Relaxed structures: SrFeO3

In SrFeO3, one O atom in 24 was replaced by B or P. All runs used one cell of 40 atoms, in which the atoms and the lattice relaxed.

B substituting for O in SrFeO3 (Pm-3m), 1 in 24, spin-polarized, relaxed in r2SCAN:
40
Lattice="7.7527 -0.0097 0.0091 -0.0101 7.9382 -0.031 0.0094 -0.031 7.9174" pbc="T T T"
O 5.661 2.044 0.011
O 5.781 5.962 0.038
O 1.87 6.036 0.111
Fe 5.519 2.162 1.826
O 1.066 0.37 2.026
Fe 2.103 2.116 2.008
O 2.261 3.969 1.956
O 7.72 5.666 2.021
Fe 1.905 5.879 1.995
Fe 5.763 5.853 2.031
O 3.795 6.345 1.974
B 7.639 1.034 2.13
O 7.621 2.395 2.082
O 3.849 1.417 2.183
O 5.355 3.973 2.17
O 6.44 0.383 2.266
O 1.908 5.957 3.895
O 1.883 2.059 4.041
O 5.764 6.004 3.986
Sr 0.057 4.025 4.057
Sr 3.749 4.057 4.092
Sr 3.801 7.796 4.096
Sr 0.027 7.633 4.295
O 3.959 1.979 5.735
O 5.819 3.832 5.789
O 5.766 0.066 5.913
O 7.639 1.901 5.902
Fe 1.932 1.969 5.928
Fe 5.761 5.844 5.943
Fe 5.779 1.949 6.017
O 1.899 4.009 6.008
Fe 1.932 5.904 6.014
O 3.847 5.879 5.991
O 7.717 5.86 5.992
O 1.931 7.84 5.957
Sr 7.705 7.727 7.648
Sr 3.818 4.049 7.835
Sr 3.814 7.879 7.829
O 2.023 1.973 7.873
Sr 0.026 3.96 7.871

B substituting for O in SrFeO3 (Pm-3m), 1 in 24, spin-polarized, relaxed in PBEsol (doubtful):
40
Lattice="7.6094 0.0111 0.0022 0.0112 7.7797 -0.0247 0.0022 -0.0247 7.7702" pbc="T T T"
O 5.651 1.967 0.035
O 1.86 5.881 0.047
O 1.959 1.999 0.081
O 5.676 5.859 0.061
Fe 5.482 2.144 1.815
O 1.115 0.32 1.995
B 7.527 0.985 2.046
Fe 2.028 2.118 1.984
O 7.492 2.356 2.011
O 2.2 3.914 1.955
O 5.281 3.869 2.01
O 7.561 5.575 1.978
Fe 1.861 5.767 1.957
Fe 5.663 5.777 1.974
O 3.761 6.214 1.952
O 6.301 0.363 2.124
O 3.822 1.633 2.105
O 1.888 2.018 3.865
O 1.88 5.836 3.898
O 5.662 5.845 3.875
Sr 0.051 3.951 4.004
Sr 3.701 3.987 4.01
Sr 3.721 7.682 4.023
Sr 0.018 7.491 4.234
O 3.842 1.949 5.724
O 5.641 0.027 5.81
O 7.528 1.891 5.773
Fe 1.889 1.953 5.829
O 5.696 3.807 5.772
Fe 5.647 5.765 5.841
O 1.87 3.884 5.875
O 7.586 5.746 5.872
Fe 1.902 5.783 5.879
O 3.769 5.791 5.868
O 1.907 7.747 5.854
Fe 5.67 1.938 5.979
Sr 7.578 7.584 7.474
Sr 0.015 3.905 7.711
Sr 3.744 3.965 7.69
Sr 3.743 7.736 7.674

P substituting for O in SrFeO3 (Pm-3m), 1 in 24, spin-polarized, relaxed in PBEsol:
40
Lattice="7.5362 0.0624 -0.0798 0.0619 7.8255 -0.0704 -0.0791 -0.0704 7.9049" pbc="T T T"
O 1.896 5.824 -0.042
O 5.666 5.993 -0.039
O 5.558 1.987 0.113
O 1.507 0.316 1.639
Fe 2.313 2.232 1.582
Fe 5.63 2.167 1.939
O 2.279 3.921 1.943
O 5.405 3.932 1.865
O 7.548 5.65 1.861
Fe 1.891 5.839 1.899
Fe 5.653 5.806 1.887
O 3.787 6.236 1.868
O 6.657 0.471 2.077
P 0.414 1.379 2.208
O 3.827 1.577 2.181
O 1.026 1.707 3.626
O 5.726 2.149 3.811
O 1.853 5.929 3.832
O 5.595 5.88 3.829
Sr 3.799 3.98 3.976
Sr 7.444 4.059 3.958
Sr 3.696 7.709 3.995
Sr 7.406 7.583 4.251
O 3.644 1.951 5.62
O 1.793 3.831 5.718
Fe 5.556 1.978 5.819
O 5.539 7.795 5.823
Fe 1.787 1.931 5.942
O 5.589 3.929 5.9
Fe 1.846 5.775 5.875
O 3.711 5.814 5.857
Fe 5.56 5.835 5.863
O 7.464 5.792 5.861
O 1.795 -0.018 5.971
O 7.445 1.926 6.043
Sr 7.417 7.637 7.52
Sr 3.783 4.043 7.697
Sr 7.456 3.962 7.693
Sr 3.713 7.748 7.705
O 2.076 2.145 7.765
